Computed properties of CaZnGe (P-62m)

The starting structure is a calculated one from the Alexandria database (agm002141923).

We optimised the atoms and lattice with plane-wave r2SCAN in our DFT code, keeping the symmetry. For comparison we relaxed it with PBEsol (our DFT code) and the machine-learned potential SevenNet-l3i5.

Computing times, on virtual CPUs of a shared AMD EPYC server
Method | k-points | One run
r2SCAN (our DFT code) | 5×5×7 | 54 s on 1 CPU
r2SCAN (VASP) | 5×5×7 | not given
PBEsol (our DFT code) | 5×5×7 | 30 s on 1 CPU
r2SCAN+SOC (our DFT code) | 5×5×7 | 57 s on 2 CPUs
HSE06 (our DFT code) | 5×5×7 | 57 s on 6 CPUs
SevenNet-l3i5 | n/a | under 1 s on 1 CPU
One run is the wall time to compute the 9-atom cell from scratch, at fixed geometry with those k-points, plus any analysis of its bands, orbitals and charges, which differs between methods.

The density of states is a broadened average over interpolated bands, and can be 20% or more from the value at the Fermi level itself.

data_CaZnGe
_symmetry_space_group_name_H-M 'P-62m'
_symmetry_Int_Tables_number 189
_cell_length_a 6.955
_cell_length_b 6.955
_cell_length_c 4.371
_cell_angle_alpha 90
_cell_angle_beta 90
_cell_angle_gamma 120
loop_
_atom_site_label
_atom_site_fract_x
_atom_site_fract_y
_atom_site_fract_z
Ca1 0 0.4255 0
Zn1 0 0.748 0.5
Ge1 0 0 0
Ge2 0.3333 0.6667 0.5

Property | Method and value
Formation energy (eV/atom) | r2SCAN gives −0.552, PBEsol gives −0.520, SevenNet-l3i5 gives −0.504
Volume per atom (Å³) | r2SCAN gives 20.35, PBEsol gives 19.79, SevenNet-l3i5 gives 20.97
Bulk modulus (GPa) | PBEsol gives 60, SevenNet-l3i5 gives 51
Density of states at E_F (states/eV per atom) | r2SCAN gives 0.08, PBEsol gives 0.13
Shear modulus (GPa) | PBEsol gives 42, SevenNet-l3i5 gives 23
Debye temperature from elasticity (K) | PBEsol gives 355, SevenNet-l3i5 gives 269
Highest phonon at Γ (cm⁻¹) | PBEsol gives 254, SevenNet-l3i5 gives 199

It has no band gap in r2SCAN. It has none in HSE06 either.

At 0 K, PBEsol finds no imaginary vibration at the zone centre.